Relaxed structures: ThCd3

Films of ThCd3 with (0001) faces were cut to different thicknesses. Each has the bulk's composition, and bare surfaces. The in-plane lattice was held at the bulk's, and all atoms relaxed.

ThCd3 (P63/mmc), relaxed in PBEsol:
{"group": "P6_3/mmc", "cell": {"a": 6.733, "c": 4.878}, "sites": [["Cd", "6h", 0.1552, 0.3104, 0.25], ["Th", "2d", "1/3", "2/3", 0.75]]}

The (0001) surface of ThCd3 (P63/mmc), 4.9 Å film, relaxed in r2SCAN:
8
Lattice="6.8241 0 0 -3.412 5.9098 0 0 0 15.4416" pbc="T T F"
Cd 0 1.748 6.228
Cd -1.898 5.036 6.228
Cd 1.898 5.036 6.228
Th 3.412 1.97 6.913
Th 0 3.94 8.528
Cd 1.514 0.874 9.213
Cd 5.31 0.874 9.213
Cd 3.412 4.162 9.213

The (0001) surface of ThCd3 (P63/mmc), 4.9 Å film, relaxed in PBEsol:
8
Lattice="6.7336 0 0 -3.3668 5.8315 0 0 0 15.4416" pbc="T T F"
Cd 0 1.739 6.264
Cd -1.86 4.962 6.264
Cd 1.86 4.962 6.264
Th 3.367 1.944 6.899
Th 0 3.888 8.543
Cd 1.506 0.87 9.178
Cd 5.227 0.87 9.178
Cd 3.367 4.092 9.178

The (0001) surface of ThCd3 (P63/mmc), 7.3 Å film, relaxed in r2SCAN:
12
Lattice="6.8241 0 0 -3.412 5.9098 0 0 0 17.8831" pbc="T T F"
Cd 0 1.786 6.425
Cd -1.865 5.017 6.425
Cd 1.865 5.017 6.425
Th 3.412 1.97 6.585
Cd 1.574 0.909 8.942
Cd 5.25 0.909 8.942
Th 0 3.94 8.942
Cd 3.412 4.093 8.942
Th 3.412 1.97 11.298
Cd 0 1.786 11.458
Cd -1.865 5.017 11.458
Cd 1.865 5.017 11.458

The (0001) surface of ThCd3 (P63/mmc), 7.3 Å film, relaxed in PBEsol:
12
Lattice="6.7336 0 0 -3.3668 5.8315 0 0 0 17.8831" pbc="T T F"
Cd 0 1.774 6.459
Cd -1.83 4.944 6.459
Cd 1.83 4.944 6.459
Th 3.367 1.944 6.591
Cd 1.57 0.906 8.942
Cd 5.164 0.906 8.942
Th 0 3.888 8.942
Cd 3.367 4.019 8.942
Th 3.367 1.944 11.293
Cd 0 1.774 11.424
Cd -1.83 4.944 11.424
Cd 1.83 4.944 11.424

The (0001) surface of ThCd3 (P63/mmc), 9.8 Å film, relaxed in r2SCAN:
16
Lattice="6.8241 0 0 -3.412 5.9098 0 0 0 20.3247" pbc="T T F"
Cd 0 1.743 6.405
Cd -1.902 5.038 6.405
Cd 1.902 5.038 6.405
Th 3.412 1.97 6.578
Th 0 3.94 8.764
Cd 1.617 0.933 8.99
Cd 5.208 0.933 8.99
Cd 3.412 4.043 8.99
Cd 0 1.867 11.334
Cd -1.795 4.976 11.334
Cd 1.795 4.976 11.334
Th 3.412 1.97 11.561
Th 0 3.94 13.747
Cd 1.51 0.872 13.92
Cd 5.314 0.872 13.92
Cd 3.412 4.166 13.92

The (0001) surface of ThCd3 (P63/mmc), 9.8 Å film, relaxed in PBEsol:
16
Lattice="6.7336 0 0 -3.3668 5.8315 0 0 0 20.3247" pbc="T T F"
Cd 0 1.733 6.442
Cd -1.866 4.965 6.442
Cd 1.866 4.965 6.442
Th 3.367 1.944 6.609
Th 0 3.888 8.787
Cd 1.602 0.925 8.998
Cd 5.132 0.925 8.998
Cd 3.367 3.982 8.998
Cd 0 1.85 11.326
Cd -1.765 4.907 11.326
Cd 1.765 4.907 11.326
Th 3.367 1.944 11.538
Th 0 3.888 13.716
Cd 1.5 0.866 13.883
Cd 5.233 0.866 13.883
Cd 3.367 4.099 13.883
